Crystal record: Ti3NbC2N2 (P4mm)

Ti3NbC2N2 was derived from Ti3VC2N2 (P4mm; itself made from TiN by substitution) by replacing V by Nb.

The geometry is from r2SCAN (our DFT code, 500 eV cutoff) under symmetry constraints. Values from PBEsol (our DFT code) follow a separate relaxation.

Computing times, on virtual CPUs of a shared AMD EPYC server
Method | k-points | One run
r2SCAN (our DFT code) | 12×12×4 | 42 s on 1 CPU
PBEsol (our DFT code) | 12×12×4 | 31 s on 1 CPU
SCAN (VASP) | 12×12×4 | not given
MS1 (VASP) | 12×12×4 | not given
HSE06 (our DFT code) | 10×10×3 | 88 s on 2 CPUs
HISS (our DFT code) | 10×10×3 | 84 s on 2 CPUs
RPA@r2SCAN (VASP) | n/a | not given
One run is the wall time to compute the 8-atom cell from scratch, at fixed geometry with those k-points, plus any analysis of its bands, orbitals and charges, which differs between methods. The RPA's time for a cell covers about twenty starts of its program, on the primitive cell and several k-meshes, which count as one run.

The formation energy's elemental references include diamond-cubic C. The resistivity is only the part that phonons cause in a perfect, ordered crystal, by the Boltzmann equation with harmonic phonons and no thermal expansion. In tests, half of 74 compounds measured 1.1 to 2 times r2SCAN's value, or 1.2 to 2.1 times PBEsol's, in part from their defects. A quarter measured more, carbides often several times as much, and a few about a third less than was computed. The mean over directions is the inverse of the mean conductivity, and is near a polycrystal's value.

Formation energy (eV/atom): r2SCAN gives −1.402, PBEsol gives −1.343
Volume per atom (Å³): r2SCAN gives 10.14, PBEsol gives 9.93
Resistivity from phonons at 300 K (mean over directions), in μΩ cm: r2SCAN gives 28.1, PBEsol gives 22.5
Bulk modulus (GPa): PBEsol gives 295

It has no band gap in r2SCAN, and the states at the Fermi level are mainly Ti d. It has none in HSE06 or HISS either. The tight-binding model GFN1-xTB disagrees on the volume per atom, giving 9.07 Å³.

At 0 K, r2SCAN finds no imaginary vibration in a supercell of 256 atoms. The RPA's numerical error is about 5 meV per atom in a crystal with a clear gap and 15 in one without, or at times three times that, so it doesn't resolve smaller differences. In RPA@r2SCAN (VASP), at the r2SCAN geometry, this crystal's formation energy from the elements is −1.271 eV/atom.

The crystal is tetragonal (P4mm). Its primitive cell in POSCAR format:
Ti3NbC2N2
1.0
3.0653 0 0
0 3.0653 0
0 0 8.6325
C N Ti Nb
2 2 3 1
Direct
0 0 0.2481
0.5 0.5 0.5059
0 0 0.7526
0.5 0.5 0.9924
0 0 0.9969
0 0 0.5042
0.5 0.5 0.7463
0.5 0.5 0.2536